Computed properties of Ag2HfWO6 (Fm-3m)

This crystal was derived from Ag2HfTeO6 (Fm-3m) by replacing Te by W.

Method
VASP relaxed the cell in HSE06, with PBE PAW potentials (O, Ag, Hf_pv, W_sv), a 520 eV cutoff, Gaussian smearing of 0.02 eV, 25% exact exchange screened at 0.2 1/Å, and energies, forces and stresses corrected to twice the k-points along each axis by r2SCAN's change. A copy was also relaxed with r2SCAN (VASP) and the machine-learned potential PET-OMat-S+D3(BJ).

Computing times, on virtual CPUs of a shared Intel Xeon server
Method | k-points | One run
HSE06 (VASP) | 3×3×3 | 6.4 min on 6 CPUs
r2SCAN (VASP) | 6×6×6 | 2.4 min on 1 CPU
TASK (VASP) | 6×6×6 | 2 min on 1 CPU
mBJ (VASP) | 6×6×6 | 11 min on 1 CPU
r2SCANh (VASP) | 3×3×3 | 4 min on 4 CPUs
G0W0@HSE06 (VASP) | 2×2×2 | 9 min on 8 CPUs
QSGW (VASP) | 2×2×2 | 30 min on 8 CPUs
PET-OMat-S+D3(BJ) | n/a | under 1 s on 1 CPU
One run is the wall time to compute the 10-atom cell from scratch, at fixed geometry with those k-points, plus any analysis of its bands, orbitals and charges, which differs between methods. Semilocal runs correct the energies, forces and stresses of HSE06 (VASP) for a coarse k-mesh, and a single run's time leaves them out.

A machine-learned potential finds that this structure, once disturbed, distorts and gains at least 25 meV per atom. Spin-orbit coupling is left out of the properties listed below, though the crystal holds W. The HSE06 k-mesh is coarse, which can put its gap about 0.05 eV off.

Properties
Method | Band gap (eV) | Formation energy (eV/atom) | Volume per atom (Å³) | Bulk modulus (GPa)
HSE06 | 3.09 | −1.964 | 12.54 | n/a
r2SCAN | 2.12 | −2.116 | 12.57 | n/a
PET-OMat-S+D3(BJ) | n/a | n/a | 12.82 | 192

QSGW tends to overestimate gaps. The self-consistent QSGW in the program VASP gives a band gap of 3.68 eV.

Stability
At 0 K, PET-OMat-S+D3(BJ) finds it unstable, with imaginary vibration at the zone centre (down to 145i cm⁻¹).

Structure
data_Ag2HfWO6
_symmetry_space_group_name_H-M 'Fm-3m'
_symmetry_Int_Tables_number 225
_cell_length_a 7.945
_cell_length_b 7.945
_cell_length_c 7.945
_cell_angle_alpha 90
_cell_angle_beta 90
_cell_angle_gamma 90
loop_
_atom_site_label
_atom_site_fract_x
_atom_site_fract_y
_atom_site_fract_z
O1 0 0 0.2593
Ag1 0.25 0.25 0.25
W1 0 0 0.5
Hf1 0 0 0